Relaxed structures from a DFT study of Si on O's site in Pb2ZrTiO6 (R3m)

They can include metastable forms and reference structures, such as a clean host or a free molecule. Learned potentials proposed many of the starting structures, and made any amorphous part.

A periodic cell (O77Pb26SiTi13Zr13, charge +2), relaxed in r2SCAN:
130
Lattice="11.4679 -3.3105 4.7477 8.6009 1.6552 -9.4954 2.867 8.2762 9.4954" pbc="T T T"
O 10.114 2.063 -7.672
Ti 8.582 1.573 -6.26
O 8.737 3.258 -5.365
O 9.962 0.684 -5.307
O 7.106 0.889 -5.333
O 12.845 0.898 -5.301
O 15.756 0.879 -5.235
Pb 11.567 3.173 -4.811
Zr 11.412 -0.06 -3.885
Zr 17.246 0.006 -3.869
Zr 8.729 4.892 -3.922
O 7.037 4.201 -3.019
O 13.035 -0.771 -2.868
O 18.844 -0.765 -2.904
O 11.451 1.736 -2.896
O 5.766 1.793 -2.91
O 12.763 4.089 -2.894
O 15.742 -0.866 -2.838
O 10.071 4.077 -2.796
O 17.27 1.781 -2.728
Pb 14.119 1.513 -2.475
Pb 8.597 1.625 -2.439
Pb 11.44 6.67 -2.422
Ti 14.34 -1.652 -1.491
Ti 5.708 3.296 -1.53
Ti 11.455 3.307 -1.484
Ti 16.616 3.647 -1.466
O 8.59 0.01 -0.589
O 2.899 0.052 -0.642
O 12.831 2.402 -0.58
O 4.339 2.457 -0.6
O 7.202 2.527 -0.626
O 10.028 2.467 -0.562
O 9.982 7.381 -0.612
O 14.337 -0.01 -0.545
O 15.596 2.562 -0.46
O 11.508 4.953 -0.539
O 17.063 5.109 -0.512
O 12.85 7.525 -0.538
Pb 5.721 -0.045 -0.049
Pb 11.404 0.03 -0.036
Pb 17.118 -0.018 -0.033
Pb 8.561 4.922 -0.045
Pb 14.182 5.059 0.068
Zr 2.902 1.621 0.831
Zr 8.572 1.668 0.859
Zr 14.262 1.665 0.925
Zr 11.397 6.607 0.893
Zr 17.173 6.653 0.946
O 19.989 3.383 1.741
O 4.409 0.765 1.836
O 3.235 3.439 1.819
O 11.44 -1.571 1.887
O 10.056 0.734 1.876
O 7.103 0.759 1.912
O 12.731 0.774 1.876
O 15.808 0.788 1.892
O 8.587 3.389 1.902
O 14.146 3.428 1.902
O 9.936 5.686 1.902
O 15.649 5.731 1.919
O 7.252 5.774 1.887
O 12.942 5.837 1.936
O 18.739 5.776 1.869
O 11.23 8.354 1.873
Pb 17.348 3.22 2.243
Pb 5.642 3.284 2.226
Pb 14.263 -1.659 2.273
Pb 8.628 -1.541 2.297
Pb 11.463 3.325 2.326
Pb 8.599 8.253 2.286
Pb 14.333 8.318 2.269
Ti 20.053 5.003 3.234
Ti 5.742 0.004 3.264
Ti 11.452 0.012 3.255
Ti 8.567 4.978 3.253
Ti 14.372 4.959 3.275
O 12.927 -0.837 4.127
O 5.646 1.706 4.127
O 18.62 4.135 4.128
O 4.368 4.275 4.148
O 10.012 -0.821 4.178
O 11.431 1.646 4.188
O 17.217 1.651 4.172
O 7.189 4.124 4.204
O 9.965 4.058 4.246
O 15.733 4.077 4.17
O 12.848 4.164 4.236
O 8.621 6.631 4.178
O 20.085 6.602 4.229
O 14.382 6.559 4.275
Pb 8.487 1.879 4.479
Pb 14.434 1.687 4.669
Pb 11.476 6.536 4.707
Pb 5.738 6.674 4.698
Pb 17.223 6.673 4.718
Zr 11.505 3.284 5.619
Zr 17.225 3.343 5.595
Zr 5.61 3.399 5.58
Zr 8.609 8.295 5.607
O 7.18 2.446 6.439
O 12.975 2.305 6.592
O 15.644 2.6 6.609
O 17.172 5.12 6.575
O 7.133 7.349 6.625
O 4.409 7.438 6.599
O 10.095 7.374 6.62
O 9.93 2.332 6.709
O 11.407 5.006 6.67
O 5.696 5.081 6.678
O 12.807 7.34 6.659
Pb 12.094 -0.388 6.875
Pb 14.408 4.939 7.022
Pb 8.614 5.211 7.034
Si 9.99 0.854 7.541
Ti 14.363 1.709 7.965
Ti 5.723 6.627 8.001
Ti 11.467 6.602 8.018
O 12.994 0.754 8.881
O 14.275 3.325 8.911
O 15.742 5.78 8.887
O 18.59 5.764 8.949
O 9.977 5.849 8.953
O 12.835 5.774 8.989
O 7.135 5.892 9.006
Pb 2.88 8.215 9.425
Pb 11.491 3.392 9.471
Zr 14.327 4.985 10.365
O 12.835 4.028 11.373
O 8.598 6.74 11.447

A periodic cell (O77Pb26SiTi13Zr13, charge +4), relaxed in r2SCAN:
130
Lattice="11.4679 -3.3105 4.7477 8.6009 1.6552 -9.4954 2.867 8.2762 9.4954" pbc="T T T"
O 9.931 2.455 -7.604
Ti 8.583 1.58 -6.224
O 7.142 0.787 -5.322
O 10.007 0.827 -5.294
O 12.911 0.848 -5.282
O 8.478 3.313 -5.336
Pb 11.587 3.228 -4.838
Zr 17.089 -0.076 -3.872
Zr 11.439 -0.038 -3.89
Zr 8.682 4.937 -3.881
O 7.003 4.244 -2.982
O 18.712 -0.878 -2.898
O 12.976 -0.828 -2.863
O 17.311 1.74 -2.856
O 5.774 1.772 -2.877
O 11.544 1.758 -2.882
O 10.129 4.111 -2.881
O 12.812 4.123 -2.883
O 15.629 -0.87 -2.817
Pb 14.164 1.468 -2.521
Pb 11.595 6.541 -2.465
Pb 8.619 1.6 -2.446
Ti 17.054 3.363 -1.626
Ti 14.337 -1.695 -1.5
Ti 5.734 3.286 -1.539
Ti 11.504 3.291 -1.51
O 2.892 0.003 -0.559
O 8.521 0.022 -0.583
O 14.246 -0.001 -0.561
O 10.072 2.478 -0.572
O 12.957 2.531 -0.581
O 7.22 2.574 -0.616
O 11.503 4.968 -0.566
O 15.95 2.411 -0.485
O 4.318 2.513 -0.541
O 17.247 4.905 -0.512
O 10.041 7.488 -0.527
O 12.887 7.478 -0.54
Pb 11.554 -0.098 -0.087
Pb 17.262 -0.062 -0.104
Pb 11.416 9.675 -0.147
Pb 5.8 -0.059 -0.047
Pb 8.541 4.898 -0.037
Pb 14.272 4.95 -0.045
Zr 8.646 1.629 0.844
Zr 14.406 1.629 0.833
Zr 2.915 1.599 0.888
Zr 11.424 6.54 0.905
Zr 17.136 6.6 0.868
O 11.54 -1.531 1.878
O 15.804 0.747 1.933
O 4.403 0.778 1.917
O 10.103 0.798 1.923
O 7.061 0.879 1.876
O 12.785 0.895 1.878
O 2.873 3.422 1.852
O 8.531 3.412 1.877
O 14.29 3.417 1.86
O 19.989 3.427 1.877
O 7.203 5.771 1.886
O 9.88 5.775 1.919
O 12.995 5.789 1.897
O 15.642 5.798 1.902
O 18.723 5.836 1.927
O 11.469 8.356 1.882
Pb 5.882 3.122 2.235
Pb 11.613 3.062 2.172
Pb 17.301 3.216 2.243
Pb 8.569 -1.753 2.316
Pb 14.348 -1.755 2.297
Pb 8.569 8.099 2.281
Pb 14.242 8.117 2.262
Ti 5.697 -0.044 3.234
Ti 11.499 -0.048 3.205
Ti 14.357 4.916 3.237
Ti 8.572 4.917 3.253
Ti 20.057 4.897 3.284
O 10.062 -0.781 4.236
O 12.943 -0.771 4.194
O 7.233 -0.741 4.186
O 5.703 1.652 4.19
O 11.433 1.663 4.173
O 17.159 1.667 4.169
O 4.229 4.124 4.244
O 12.94 4.097 4.214
O 18.619 4.148 4.224
O 7.087 4.175 4.165
O 15.797 4.209 4.17
O 8.534 6.612 4.185
O 14.332 6.623 4.189
O 20.062 6.621 4.2
O 9.931 4.138 4.286
Pb 8.701 1.382 4.512
Pb 14.421 1.429 4.561
Pb 17.088 6.487 4.662
Pb 5.804 6.558 4.69
Pb 11.428 6.647 4.706
Zr 11.455 3.4 5.449
Zr 5.756 3.293 5.594
Zr 17.156 3.27 5.61
Zr 8.582 8.272 5.619
Pb 11.389 -0.638 6.567
O 7.319 2.465 6.646
O 15.509 2.519 6.578
O 5.679 5.052 6.636
O 11.476 5.083 6.608
O 17.106 5.054 6.634
O 7.088 7.376 6.645
O 10.076 7.36 6.621
O 4.415 7.44 6.671
O 12.771 7.461 6.658
O 10.189 2.371 6.841
O 12.653 2.347 6.884
Pb 8.662 5.058 7.046
Pb 14.393 4.901 7.063
Si 11.451 1.675 7.864
Ti 14.443 1.629 7.954
Ti 5.738 6.606 8.003
Ti 11.495 6.616 7.977
O 12.787 0.944 8.85
O 14.373 3.323 8.926
O 7.178 5.787 8.933
O 10.035 5.778 8.934
O 15.7 5.844 8.919
O 12.864 5.819 8.987
O 18.581 5.778 8.965
Pb 11.44 3.665 9.638
Zr 14.39 4.928 10.369
O 12.83 4.15 11.436
O 8.654 6.732 11.379

A periodic cell (O77Pb26SiTi13Zr13, charge -1, atomic moments summing to 0.6 μB), relaxed in r2SCAN:
130
Lattice="11.4679 -3.3105 4.7477 8.6009 1.6552 -9.4954 2.867 8.2762 9.4954" pbc="T T T"
O 9.983 2.397 -7.565
Ti 8.613 1.646 -6.216
O 7.194 0.743 -5.3
O 10.056 0.802 -5.269
O 12.903 0.752 -5.333
O 15.754 0.899 -5.259
O 8.657 3.214 -5.222
Pb 11.49 3.192 -4.829
Zr 11.456 -0.05 -3.862
Zr 17.206 0.091 -3.815
Zr 8.816 4.927 -3.691
O 12.959 -1.003 -2.867
O 15.669 -0.872 -2.859
O 10.173 3.752 -2.85
O 18.688 -0.94 -2.841
O 11.642 1.646 -2.819
O 5.755 1.743 -2.784
O 17.222 1.779 -2.809
O 12.792 4.114 -2.841
O 7.295 3.925 -2.705
Pb 14.191 1.67 -2.528
Pb 8.576 1.736 -2.435
Pb 11.472 6.827 -2.415
Ti 16.756 3.592 -1.725
Ti 14.358 -1.624 -1.496
Ti 5.759 3.296 -1.475
Ti 11.47 3.318 -1.456
O 15.475 2.659 -0.686
O 16.771 5.158 -0.724
O 2.759 0.074 -0.634
O 10.025 2.392 -0.558
O 4.276 2.511 -0.588
O 8.528 -0.057 -0.501
O 14.286 -0.014 -0.549
O 12.808 2.435 -0.475
O 7.129 2.46 -0.452
Si 18.558 2.692 -0.493
O 11.36 4.964 -0.544
O 12.947 7.437 -0.518
O 10.122 7.636 -0.522
Pb 5.736 -0.009 -0.057
Pb 11.496 0.101 -0.031
Pb 17.396 0.18 -0.033
Pb 8.546 4.962 -0.006
Pb 14.25 4.992 -0.01
Zr 2.849 1.641 0.875
Zr 8.603 1.645 0.899
Zr 14.356 1.665 0.87
Zr 11.435 6.628 0.899
Zr 17.174 6.62 0.86
O 4.362 0.649 1.788
O 16.004 0.901 1.809
O 18.66 5.573 1.816
O 11.577 -1.565 1.926
O 10.128 0.717 1.882
O 7.088 0.793 1.94
O 12.848 0.812 1.919
O 3.003 3.389 1.897
O 8.699 3.401 1.885
O 14.374 3.413 1.896
O 7.151 5.64 1.919
O 15.606 5.817 1.861
O 9.834 5.87 1.852
O 11.54 8.359 1.914
O 12.863 5.667 1.963
O 20.302 3.307 2.084
Pb 8.534 -1.614 2.346
Pb 14.294 -1.625 2.318
Pb 5.715 3.309 2.258
Pb 11.496 3.333 2.318
Pb 17.202 3.276 2.254
Pb 14.279 8.247 2.305
Pb 8.592 8.345 2.295
Ti 5.706 -0.004 3.238
Ti 11.451 -0.002 3.274
Ti 14.327 4.938 3.282
Ti 8.58 4.999 3.252
Ti 20.054 4.98 3.261
O 5.514 1.672 4.069
O 4.437 4.305 4.102
O 10.132 4.263 4.109
O 10.042 -0.879 4.19
O 12.918 -0.757 4.216
O 17.203 1.647 4.2
O 11.391 1.658 4.196
O 7.263 4.013 4.197
O 12.958 4.026 4.244
O 18.698 4.102 4.233
O 15.799 4.208 4.195
O 8.527 6.602 4.218
O 14.266 6.584 4.201
O 19.959 6.65 4.161
O 1.706 3.94 4.327
Pb 8.535 1.749 4.543
Pb 14.282 1.631 4.719
Pb 11.439 6.624 4.699
Pb 17.249 6.603 4.713
Pb 22.888 6.612 4.739
Pb 5.754 6.776 4.666
Zr 11.396 3.311 5.634
Zr 17.177 3.307 5.616
Zr 5.605 3.417 5.567
Zr 8.603 8.355 5.63
O 7.01 2.165 6.273
O 9.635 2.741 6.449
O 15.556 2.55 6.578
O 11.521 5.041 6.635
O 17.274 5.036 6.631
O 4.321 7.306 6.612
O 10.067 7.334 6.641
O 7.031 7.478 6.605
O 12.792 2.255 6.727
O 5.841 5.039 6.71
O 12.794 7.394 6.661
Pb 14.38 5.013 7.038
Pb 8.635 5.155 6.951
Pb 11.601 0.017 7.102
Ti 14.329 1.674 8.012
Ti 5.75 6.646 8.004
Ti 11.489 6.647 8.007
O 14.242 3.299 8.938
O 10.079 5.66 8.916
O 15.814 5.698 8.931
O 12.932 5.829 8.943
O 18.622 5.755 8.929
O 7.208 6.044 9.005
Pb 11.518 3.463 9.376
Zr 14.329 5.017 10.374
O 12.798 4.131 11.38
O 8.739 6.677 11.392

A periodic cell (O77Pb26SiTi13Zr13, charge +1, atomic moments summing to 0.6 μB), relaxed in r2SCAN:
130
Lattice="11.4679 -3.3105 4.7477 8.6009 1.6552 -9.4954 2.867 8.2762 9.4954" pbc="T T T"
O 10.006 2.408 -7.639
Ti 8.597 1.589 -6.237
O 15.784 0.81 -5.371
O 10.038 0.764 -5.335
O 12.916 0.821 -5.305
O 7.152 0.878 -5.316
O 8.763 3.263 -5.304
Pb 11.444 3.205 -4.813
Zr 11.415 -0.072 -3.894
Zr 17.16 0.053 -3.852
Zr 8.761 4.954 -3.872
O 16.896 1.867 -2.962
O 7.073 4.208 -3.01
O 12.995 -0.854 -2.866
O 15.677 -0.884 -2.879
O 11.465 1.706 -2.891
O 5.768 1.809 -2.927
O 10.183 4.042 -2.856
O 18.755 -0.725 -2.847
O 12.883 4.04 -2.821
Pb 14.069 1.461 -2.51
Pb 8.604 1.594 -2.454
Pb 11.419 6.682 -2.412
Ti 16.606 3.432 -1.679
Ti 14.321 -1.676 -1.494
Ti 5.736 3.3 -1.546
Ti 11.459 3.303 -1.475
Si 18.832 2.957 -1.131
O 16.888 5.045 -0.658
O 2.864 0.042 -0.616
O 8.589 -0.006 -0.59
O 14.315 -0.026 -0.551
O 4.315 2.526 -0.602
O 7.192 2.516 -0.627
O 10.002 2.468 -0.587
O 15.44 2.584 -0.599
O 12.762 2.359 -0.526
O 11.469 4.957 -0.532
O 10.029 7.468 -0.524
O 12.886 7.488 -0.548
Pb 5.781 -0.122 -0.062
Pb 17.207 -0.005 -0.067
Pb 11.413 0.031 -0.043
Pb 8.584 4.929 -0.044
Pb 14.22 5.011 -0.003
Zr 2.948 1.604 0.831
Zr 14.273 1.64 0.896
Zr 8.585 1.654 0.852
Zr 11.426 6.619 0.909
Zr 17.163 6.56 0.852
O 15.86 0.831 1.842
O 18.733 5.708 1.832
O 7.298 5.8 1.817
O 11.5 -1.557 1.901
O 7.115 0.717 1.854
O 4.427 0.754 1.869
O 10.099 0.778 1.876
O 12.772 0.781 1.909
O 2.868 3.375 1.854
O 8.581 3.4 1.881
O 14.185 3.425 1.884
O 20.16 3.37 1.947
O 9.977 5.705 1.933
O 15.642 5.745 1.891
O 12.969 5.84 1.937
O 11.406 8.414 1.865
Pb 17.324 3.205 2.236
Pb 5.725 3.418 2.237
Pb 14.28 -1.653 2.28
Pb 8.546 -1.648 2.306
Pb 11.47 3.264 2.332
Pb 8.514 8.237 2.29
Pb 14.326 8.156 2.286
Ti 5.695 -0.023 3.212
Ti 11.453 -0.016 3.258
Ti 14.329 4.914 3.259
Ti 8.598 4.959 3.253
Ti 20.066 4.969 3.262
O 17.284 1.669 4.119
O 4.376 4.15 4.108
O 7.093 4.235 4.065
O 18.613 4.169 4.143
O 10.022 -0.814 4.195
O 12.91 -0.822 4.178
O 5.835 1.633 4.168
O 11.472 1.655 4.211
O 15.727 4.087 4.175
O 12.845 4.16 4.219
O 8.611 6.643 4.173
O 14.364 6.59 4.199
O 20.067 6.627 4.2
O 1.676 4.062 4.294
O 9.954 4.096 4.298
Pb 8.379 1.582 4.464
Pb 14.332 1.617 4.701
Pb 11.439 6.496 4.709
Pb 5.738 6.637 4.669
Pb 17.192 6.604 4.694
Pb 22.882 6.588 4.684
Zr 11.448 3.248 5.644
Zr 17.198 3.317 5.58
Zr 5.619 3.353 5.552
Zr 8.606 8.281 5.615
O 7.419 2.752 6.282
O 15.754 2.35 6.584
O 13.054 2.473 6.629
O 11.479 5.022 6.642
O 5.762 5.079 6.624
O 17.21 5.061 6.605
O 4.4 7.408 6.619
O 7.087 7.423 6.615
O 10.118 7.406 6.629
O 12.803 7.355 6.629
Pb 11.719 -0.402 6.832
O 10.161 2.282 6.969
Pb 14.269 4.907 7.045
Pb 8.437 5.016 6.989
Ti 14.328 1.647 7.982
Ti 5.707 6.64 7.99
Ti 11.44 6.596 7.986
O 14.377 3.313 8.92
O 10.038 5.779 8.95
O 12.909 5.796 8.932
O 15.784 5.772 8.93
O 18.636 5.782 8.912
O 7.16 5.895 8.95
Pb 11.584 3.48 9.516
Zr 14.368 4.996 10.37
O 12.884 4.079 11.43
O 8.598 6.678 11.353

A periodic cell (O77Pb26SiTi13Zr13, charge +3, atomic moments summing to 0.8 μB), relaxed in r2SCAN:
130
Lattice="11.4679 -3.3105 4.7477 8.6009 1.6552 -9.4954 2.867 8.2762 9.4954" pbc="T T T"
O 10.069 2.415 -7.691
Ti 8.577 1.593 -6.264
O 10.049 0.742 -5.356
O 8.763 3.24 -5.352
O 7.159 0.83 -5.336
O 12.921 0.838 -5.281
O 15.815 0.857 -5.242
Pb 11.553 3.158 -4.85
Zr 8.744 4.866 -3.963
Zr 11.436 -0.064 -3.898
Zr 17.268 -0.031 -3.882
O 7.066 4.144 -3.018
O 15.742 -0.903 -2.866
O 18.808 -0.867 -2.889
O 13.029 -0.809 -2.857
O 11.466 1.715 -2.907
O 5.734 1.776 -2.93
O 12.849 4.016 -2.865
O 10.14 4.083 -2.835
O 17.386 1.708 -2.661
Pb 14.108 1.519 -2.49
Pb 8.652 1.635 -2.458
Pb 11.448 6.692 -2.457
Si 18.628 2.43 -1.803
Ti 5.779 3.309 -1.578
Ti 14.326 -1.663 -1.501
Ti 11.484 3.315 -1.5
Ti 16.626 3.667 -1.507
O 2.828 0.014 -0.657
O 8.59 -0.018 -0.589
O 12.824 2.347 -0.576
O 10.04 2.443 -0.602
O 4.333 2.52 -0.63
O 7.208 2.485 -0.644
O 9.974 7.33 -0.611
O 12.861 7.474 -0.596
O 14.364 -0.026 -0.543
O 15.579 2.58 -0.525
O 11.556 4.917 -0.517
O 17.14 5.083 -0.524
Pb 5.944 -0.136 -0.074
Pb 17.105 -0.067 -0.063
Pb 8.572 4.978 -0.062
Pb 11.463 0.039 -0.043
Pb 14.168 5.057 0.029
Zr 3.122 1.529 0.747
Zr 8.627 1.686 0.836
Zr 14.295 1.662 0.907
Zr 11.402 6.626 0.875
Zr 17.181 6.622 0.946
O 19.913 3.344 1.737
O 2.892 3.312 1.832
O 7.285 5.774 1.841
O 11.49 8.39 1.834
O 11.498 -1.595 1.914
O 4.49 0.719 1.872
O 7.191 0.715 1.9
O 10.106 0.74 1.863
O 12.785 0.751 1.891
O 15.851 0.809 1.853
O 8.583 3.384 1.9
O 14.132 3.431 1.892
O 9.977 5.695 1.935
O 15.661 5.737 1.941
O 18.767 5.771 1.866
O 12.979 5.858 1.896
Pb 14.275 -1.683 2.235
Pb 17.437 3.19 2.203
Pb 8.593 -1.5 2.294
Pb 11.511 3.313 2.307
Pb 5.754 3.401 2.25
Pb 14.274 8.188 2.298
Pb 8.54 8.275 2.285
Ti 20.063 5.01 3.235
Ti 5.757 -0.011 3.263
Ti 11.473 -0.005 3.252
Ti 14.374 4.929 3.258
Ti 8.602 4.973 3.252
O 5.749 1.664 4.136
O 17.29 1.651 4.125
O 4.31 4.139 4.134
O 7.124 4.132 4.105
O 18.613 4.146 4.128
O 10.037 -0.821 4.195
O 12.89 -0.832 4.22
O 11.455 1.652 4.18
O 15.668 4.046 4.229
O 12.792 4.202 4.195
O 8.607 6.608 4.191
O 14.346 6.578 4.219
O 20.1 6.582 4.221
O 9.914 4.028 4.288
Pb 8.514 1.804 4.408
Pb 14.446 1.63 4.641
Pb 11.495 6.527 4.685
Pb 5.733 6.657 4.679
Pb 17.245 6.669 4.709
Zr 11.512 3.267 5.615
Zr 17.214 3.325 5.574
Zr 5.628 3.357 5.554
Zr 8.621 8.273 5.604
O 7.3 2.492 6.362
O 15.75 2.339 6.581
O 13.071 2.427 6.566
O 5.723 5.052 6.64
O 17.17 5.067 6.606
O 12.81 7.332 6.637
O 4.414 7.403 6.57
O 7.125 7.354 6.622
O 10.09 7.355 6.634
Pb 12.109 -0.415 6.659
O 11.4 5.002 6.656
O 10.099 2.208 6.831
Pb 14.377 4.933 7.026
Pb 8.662 5.207 7.012
Ti 14.339 1.683 7.967
Ti 5.755 6.57 7.967
Ti 11.501 6.592 7.994
O 12.95 0.839 8.9
O 14.381 3.315 8.882
O 15.76 5.789 8.912
O 18.623 5.755 8.919
O 12.865 5.734 8.959
O 7.146 5.855 8.99
O 9.991 5.863 8.952
Pb 2.986 8.246 9.387
Pb 11.496 3.353 9.47
Zr 14.333 4.976 10.367
O 12.88 3.941 11.364
O 8.691 6.711 11.43

A periodic cell (O35Pb12SiTi6Zr6, charge -2), relaxed in r2SCAN:
60
Lattice="5.7339 -6.621 -4.7477 -2.867 8.2762 -4.7477 5.7339 6.621 4.7477" pbc="T T T"
O 4.312 2.305 -7.526
O 1.583 2.726 -7.529
Pb 2.785 4.946 -7.089
Ti 2.908 1.664 -6.209
O 5.863 -1.631 -5.263
O 4.157 0.708 -5.171
O 7.048 5.615 -5.195
O 4.374 5.835 -5.19
O 3.124 3.228 -5.143
Si 1.144 5.74 -5.029
Pb 2.74 7.974 -4.937
Pb 5.874 3.326 -4.838
Zr 5.661 -0.041 -3.869
Zr 8.648 5 -3.918
Zr 3.052 4.822 -3.677
O 1.681 -0.531 -3.201
O -1.142 4.256 -2.926
O 8.511 6.743 -2.873
O 1.533 8.917 -2.936
O 4.264 -0.853 -2.761
O 7.315 -0.825 -2.787
O 5.812 1.735 -2.843
O 0.14 1.763 -2.777
O 7.381 3.924 -2.795
O 4.777 4.189 -2.84
O 3.108 6.645 -2.684
O 4.395 9.006 -2.692
Pb 2.75 1.587 -2.633
Pb 8.382 1.676 -2.519
Pb 0.017 6.6 -2.536
Pb 5.696 6.75 -2.541
O 1.738 3.965 -2.444
Ti 2.511 -1.518 -1.762
Ti 8.595 -1.651 -1.454
Ti -0.01 3.288 -1.495
Ti 5.715 3.259 -1.456
Ti 2.847 8.237 -1.53
O 3.95 12.671 -0.766
O 2.579 0.181 -0.711
O 7.177 2.395 -0.58
O 9.98 2.583 -0.593
O 7.073 7.612 -0.65
O 2.915 9.949 -0.587
O 4.273 2.567 -0.526
O 5.912 4.94 -0.485
O 1.439 7.524 -0.505
O 8.735 -0.05 -0.425
O 4.217 7.426 -0.427
O 1.293 2.551 -0.286
Pb 8.436 4.956 -0.302
Pb 5.675 9.859 -0.222
Pb 11.404 0.103 -0.064
Pb 2.607 4.813 -0.125
Zr 2.812 1.618 0.846
Zr 5.594 6.641 0.826
Zr 8.546 1.696 0.862
O 8.305 3.546 1.714
O 2.943 3.349 1.952
O 4.441 5.642 2.104
Pb 5.493 3.289 2.214

A periodic cell (O35Pb12SiTi6Zr6, charge +2), relaxed in r2SCAN:
60
Lattice="5.7339 -6.621 -4.7477 -2.867 8.2762 -4.7477 5.7339 6.621 4.7477" pbc="T T T"
O 4.159 2.491 -7.643
O 3.073 -0.072 -7.424
Ti 2.912 1.728 -6.29
Si 0.459 5.274 -5.526
O 5.605 -1.577 -5.365
O 4.429 1.003 -5.329
O 2.854 3.282 -5.274
O 4.246 5.84 -5.279
O 7.249 5.872 -5.268
O -1.157 5.779 -5.206
Pb 5.815 3.312 -4.815
Zr 5.766 0.07 -3.91
Zr 2.915 4.935 -3.873
Zr 8.685 4.96 -3.921
O 4.058 -0.641 -3.019
O 7.142 -0.995 -2.875
O 4.397 4.04 -2.889
O 2.842 6.706 -2.922
O 4.213 9.046 -2.884
O 5.86 1.772 -2.818
O 7.194 4.096 -2.82
O 7.186 8.85 -2.834
O 1.479 9.021 -2.82
O 1.458 3.971 -2.728
Pb 6.08 -3.248 -2.642
O 0.177 1.529 -2.587
Pb 2.934 1.961 -2.567
Pb -0.049 6.724 -2.465
Pb 5.773 6.688 -2.513
O 3.058 -3.385 -2.427
Pb 8.571 1.778 -2.417
Ti 2.702 -1.066 -1.866
Ti 8.661 -1.623 -1.476
Ti 5.785 3.335 -1.464
Ti 2.857 8.261 -1.543
Ti 0.028 3.356 -1.441
O 2.604 0.275 -0.65
O 5.708 4.991 -0.634
O 4.271 7.356 -0.604
O 2.9 9.915 -0.58
O 8.501 0.006 -0.521
O 4.331 2.546 -0.508
Pb 8.557 5.203 -0.481
O 7.298 7.314 -0.476
O 1.492 7.412 -0.534
O 10.102 2.404 -0.437
O 7.213 2.571 -0.442
O 1.384 2.73 -0.286
Pb -0.034 0.201 -0.17
Pb 5.925 -0.029 -0.089
Pb 2.814 5.027 -0.12
Pb 5.75 9.493 0.127
Zr 5.649 6.571 0.849
Zr 2.924 1.691 0.864
Zr 8.65 1.71 0.943
O 6.956 5.352 1.767
O 4.104 5.757 1.885
O 4.39 10.499 1.882
O 2.851 3.363 2.03
Pb 5.676 3.224 2.212

A periodic cell (O35Pb12SiTi6Zr6, charge +2), relaxed in r2SCAN:
60
Lattice="5.7339 -6.621 -4.7477 -2.867 8.2762 -4.7477 5.7339 6.621 4.7477" pbc="T T T"
O 4.238 2.427 -7.586
Ti 2.821 1.631 -6.214
Si 1.378 6.826 -5.777
O 5.667 -1.687 -5.297
O 2.819 3.35 -5.303
O 4.354 5.746 -5.323
O 7.114 5.668 -5.304
O 4.084 0.74 -5.111
Pb 2.938 -1.563 -4.985
Pb 5.794 3.219 -4.829
Zr 5.873 -0.069 -3.881
Zr 2.983 4.967 -3.872
Zr 8.489 4.976 -3.827
O 1.703 -0.487 -3.101
O 7.387 -0.901 -2.876
O 5.662 1.69 -2.901
O 1.259 4.257 -2.93
O 1.598 9.057 -2.903
O 7.309 9.159 -2.892
O 7.045 3.955 -2.831
O 4.359 4.063 -2.804
O 2.941 6.709 -2.842
O 8.475 6.723 -2.798
Pb 3.09 1.627 -2.695
O 4.372 9.032 -2.7
Pb 6.095 -3.552 -2.578
O 4.491 -0.94 -2.615
Pb 8.662 1.869 -2.528
Pb 0.047 6.395 -2.481
Pb 5.651 6.765 -2.48
Ti 2.09 -1.797 -1.768
Ti 8.62 -1.617 -1.478
Ti 0.044 3.233 -1.525
Ti 5.752 3.32 -1.478
Ti 2.832 8.23 -1.483
O 2.996 -0.286 -0.596
O 1.44 2.408 -0.58
O 7.218 2.462 -0.588
O 1.346 7.406 -0.628
O 7.007 7.59 -0.641
O 4.357 2.378 -0.548
O 10.096 2.418 -0.533
O 5.723 4.923 -0.501
O 4.2 7.372 -0.494
O 2.734 9.826 -0.476
O 8.704 -0.088 -0.42
O 4.211 12.218 -0.389
Pb 2.982 4.849 -0.076
Pb 5.683 9.958 -0.082
Pb 11.282 0.044 -0.01
Pb 6.066 0.195 0.027
Zr 2.89 1.467 0.742
Zr 5.66 6.652 0.843
Zr 8.624 1.747 0.881
O 2.894 3.259 1.805
O 8.414 3.507 1.782
O 5.65 8.436 1.849
O 4.337 5.617 1.964
O 4.235 10.673 1.987
Pb 5.348 3.118 2.236

A periodic cell (O35Pb12SiTi6Zr6, charge +4), relaxed in r2SCAN:
60
Lattice="5.7339 -6.621 -4.7477 -2.867 8.2762 -4.7477 5.7339 6.621 4.7477" pbc="T T T"
O 4.297 2.434 -7.452
Ti 2.964 1.603 -6.32
O 5.632 -1.592 -5.289
O 2.734 3.364 -5.316
O 4.237 0.89 -5.16
O 4.224 5.885 -5.245
O 7.211 5.874 -5.244
Pb 3.218 -1.622 -5.124
O -1.278 5.796 -5.115
Pb 5.76 3.181 -4.839
Si -0.114 5.108 -4.157
Zr 8.472 4.925 -3.928
Zr 5.831 -0.062 -3.826
Zr 2.908 4.904 -3.843
O -1.092 4.313 -3.074
O 4.381 4.087 -2.868
O 1.559 9.123 -2.856
O 7.278 9.144 -2.88
O 4.236 -0.892 -2.822
O 7.288 -0.848 -2.759
O 5.614 1.74 -2.8
O 2.744 6.713 -2.825
O 8.535 6.674 -2.772
O 4.327 9.032 -2.759
Pb 5.837 -3.547 -2.656
O 7.114 4.079 -2.737
O 3.045 -3.287 -2.609
Pb 8.806 1.489 -2.576
Pb 3.126 1.712 -2.636
O 1.533 3.953 -2.595
Pb 5.802 6.452 -2.527
Pb 0.242 6.977 -2.29
Ti 2.794 -1.533 -1.798
Ti 8.519 -1.69 -1.523
Ti 0.135 3.245 -1.542
Ti 5.758 3.291 -1.46
Ti 2.972 8.312 -1.514
Pb 5.963 9.482 -0.819
O 8.731 0.05 -0.563
O 4.169 2.585 -0.56
O 9.859 2.723 -0.611
O 5.606 4.987 -0.567
O 7.093 7.511 -0.574
O 2.812 9.967 -0.551
O 3.035 -0.105 -0.503
O 4.257 7.492 -0.458
O 1.394 7.584 -0.483
O 6.971 2.441 -0.363
O 1.233 2.451 -0.286
Pb 11.257 -0.118 -0.193
Pb 5.802 0.002 -0.055
Pb 3.017 4.863 -0.136
Zr 2.845 1.565 0.754
Zr 8.6 1.769 0.763
Zr 5.737 6.619 0.86
O 4.223 5.761 1.899
O 2.94 3.37 1.956
O 7.186 5.704 1.963
O 5.601 8.303 2.061
Pb 5.472 3.193 2.171
